Orthorhombic Mo2AlRh from first principles

Mo2AlRh was modelled from Mo2IrRh (Cmmm) by replacing Ir by Al.

How was it computed?
The geometry is from r2SCAN (our DFT code, 500 eV cutoff) under symmetry constraints. Values from the hybrid HSE06 (our DFT code) follow a separate relaxation.

Computing times, on virtual CPUs of a shared AMD EPYC server
Method | k-points | One run
r2SCAN (our DFT code) | 8×8×14 | 41 s on 1 CPU
SCAN (VASP) | 8×8×14 | not given
MS-PBEl (VASP) | 8×8×14 | not given
HISS (our DFT code) | 7×7×11 | 54 s on 2 CPUs
HSE06 (our DFT code) | 7×7×11 | 54 s on 2 CPUs
One run is the wall time to compute the 4-atom cell from scratch, at fixed geometry with those k-points, plus any analysis of its bands, orbitals and charges, which differs between methods.

The plasma energy is the unscreened one, from the bands' slopes on the Fermi surface, which was sampled on a fine grid of its own, and not on the k-mesh. It is not the plasmon's energy, which is shifted by transitions between bands. Among metals that have been measured, Drude fits to optical data mostly come within 10% of such values for simple and noble metals. They are up to about 40% lower for transition metals and their compounds, and lower still for strongly correlated ones. The mean over directions is a root mean square. The product ρλ of resistivity and mean free path follows from the Fermi surface alone, which was sampled on a fine grid of its own, and not on the k-mesh. It assumes one mean free path λ for all electrons, and gives neither ρ nor λ by itself. The smaller it is, the less resistivity a thin film's or wire's surfaces add. As a guide to real films it is rough: among metals that have been measured, fits to resistivity against thickness match it for some, and are larger for most, at times tenfold. The mean over directions is a harmonic one. HSE06 tends to make a metal's bands too wide and its moments too large, so a GGA is often nearer to measurement.

Where are the atoms?
The crystal is orthorhombic (Cmmm). Its primitive cell in POSCAR format:
Mo2AlRh
1.0
2.5407 -4.2789 0
2.5407 4.2789 0
0 0 2.7155
Mo Rh Al
2 1 1
Direct
0 0.5 0
0.5 0 0
0.5 0.5 0.5
0 0 0.5

What is known of its stability?
At 0 K, PBEsol in our DFT code finds an imaginary vibration in a supercell of 180 atoms, which may only come from too few k-points, though HSE06 finds no imaginary vibration at the zone centre.

What does the calculation predict?
Property | Method and value
Formation energy (eV/atom) | r2SCAN gives −0.196, HSE06 gives −0.227
Volume per atom (Å³) | r2SCAN gives 14.76, HSE06 gives 14.54
Drude plasma energy (mean over directions), in eV | r2SCAN gives 5.89
Resistivity times mean free path, ρλ (mean over directions), in 10⁻¹⁶ Ω m² | r2SCAN gives 8.70

It has no band gap in r2SCAN, and the states at the Fermi level are mainly Mo d and Rh d. It has none in HISS or HSE06 either.